Cubic Sr3Fe4Al4 from first principles

The starting structure is that of Sr3Ir4Ga4 (I-43m), with Ir replaced by Fe, and Ga replaced by Al.

Method
VASP relaxed the atoms and the lattice in PBE, with PBE PAW potentials (Al, Fe_pv, Sr_sv), a 520 eV cutoff, Gaussian smearing of 0.1 eV and 5×5×5 k-points along the computed cell's own vectors. The spins are collinear and spin–orbit coupling is left out, so no moment has an orbital part. An atom's moment is the part within a sphere round it, so the atoms' moments needn't add up to the cell's. In a test, such moments on V to Ni lay typically 0.2 to 0.4 μB from measured ordered moments. In a test, a search of spin orders like the one below ended with antiparallel spins for three in four known antiferromagnets, and with parallel ones for seven in eight ferromagnets.

Computing times, on virtual CPUs of a shared Intel Xeon server
Method | k-points | Work | Runs | Total CPU time
PBE (VASP) | 5×5×5 | 1 cell of 11 atoms, relaxed | 5 | 2.9 h
A total includes any relaxation, mostly from another method's geometry, and further runs for band edges, spin states, other properties or references, whose cells and meshes can differ.

The PBE formation energy is against the pure elements, each relaxed by the same method, and has no fitted corrections. In a test on known compounds, such values lay typically 0.05 eV per atom from measured enthalpies, and over 0.18 in one case of ten. It doesn't show whether the crystal is stable against other compounds.

Structure
The crystal is cubic (I-43m). Its 11-atom cell in POSCAR format:
Sr3Fe4Al4
1.0
-3.8855 3.8855 3.8855
3.8855 -3.8855 3.8855
3.8855 3.8855 -3.8855
Al Fe Sr
4 4 3
Direct
0.4017 0.4017 0.4017
0 0.5983 0
0 0 0.5983
0.5983 0 0
0.7839 0.7839 0.7839
0 0.2161 0
0 0 0.2161
0.2161 0 0
0 0.5 0.5
0.5 0.5 0
0.5 0 0.5

Spin moments in μB, in the same order of atoms:
PBE: −0.06 −0.06 −0.06 −0.06 1.89 1.89 1.89 1.89 −0.04 −0.04 −0.04

Results
Net spin moment of the 11-atom cell: PBE gives 6.39 μB
Formation energy: PBE gives −0.064 eV/atom
Volume: PBE gives 21.33 Å³ per atom

In PBE the state given has parallel spins, and no gap or one of under 0.1 eV. Its spins started with sizes of 3 μB on Fe. The crystal was first relaxed from a start with parallel spins, and two other patterns of signs were then tried at that geometry. The first state is the one given. The nearest other had antiparallel spins that cancel, and lay 11 meV per atom of Fe above it. An order that wasn't tried may lie lower. The relaxation kept the symmetry of the atoms and their starting spins. Any distortions of under 0.02 Å were then averaged out.